Tetragonal Ti2NbMn3 from first principles

The starting structure is a calculated one from the Alexandria database (agm003435923).

Method
r2SCAN: meta-GGA DFT (VASP), gave the structure
PBEsol: plane-wave DFT (VASP), relaxed for itself
PET-OMat-S: machine-learned potential, relaxed for itself

Computing times, on virtual CPUs of a shared Intel Xeon server
Method | k-points | One run
r2SCAN (VASP) | 12×12×4 | 4.4 min on 2 CPUs
PBEsol (VASP) | 12×12×4 | 2.8 min on 1 CPU
MS-B86bl (VASP) | 12×12×4 | 12 min on 1 CPU
SCAN (VASP) | 12×12×4 | 3.2 min on 2 CPUs
PET-OMat-S | n/a | under 1 s on 1 CPU
One run is the wall time to compute the 6-atom cell from scratch, at fixed geometry with those k-points, plus any analysis of its bands, orbitals and charges, which differs between methods.

The properties listed below are for a state with no moment on Mn. The formation energy's elemental references include antiferromagnetic fcc Mn. Optical values are for the mean permittivity over polarisations, from direct transitions, broadened by 0.1 eV or more, and lack excitons, local fields and phonons. They have a k-mesh of their own (24×24×8), which can leave them a few per cent off. Free electrons have Gaussian fillings of 0.2 eV here, and an assumed damping of 0.1 eV. In tests on known metals, the reflectance of orange or red light was typically 5 points off, but up to 30 in coloured ones such as copper and gold. In tests on known crystals, the index and extinction at 193 nm were typically 0.1 off, and at times 0.6.

Structure
The crystal is tetragonal, P4/mmm (No. 123), with a = 2.998 Å, c = 8.962 Å. Its sites are Ti 2g (0, 0, 0.337); Mn 1d (1/2, 1/2, 1/2), 2h (1/2, 1/2, 0.168); Nb 1a (0, 0, 0).

Stability
At 0 K, PET-OMat-S finds no imaginary vibration in a supercell of 24 atoms.

Properties
Formation energy (eV/atom): r2SCAN gives −0.045, PBEsol gives −0.262, PET-OMat-S gives −0.247
Volume per atom (Å³): r2SCAN gives 13.43, PBEsol gives 13.08, PET-OMat-S gives 13.69
Reflectance at 589 nm (%): r2SCAN gives 57.0, PBEsol gives 62.3
Refractive index at 589 nm: r2SCAN gives 5.08, PBEsol gives 4.74
Extinction coefficient at 193 nm: r2SCAN gives 2.67, PBEsol gives 2.64
Bulk modulus (GPa): PET-OMat-S gives 171

It has no band gap in r2SCAN, and the states at the Fermi level are mainly Mn d. In GPAW, PBEsol gives a refractive index at 589 nm of 4.36 (while in VASP it gives 4.74). The hybrid HSE06 in the program VASP has no result, as it failed a test of convergence.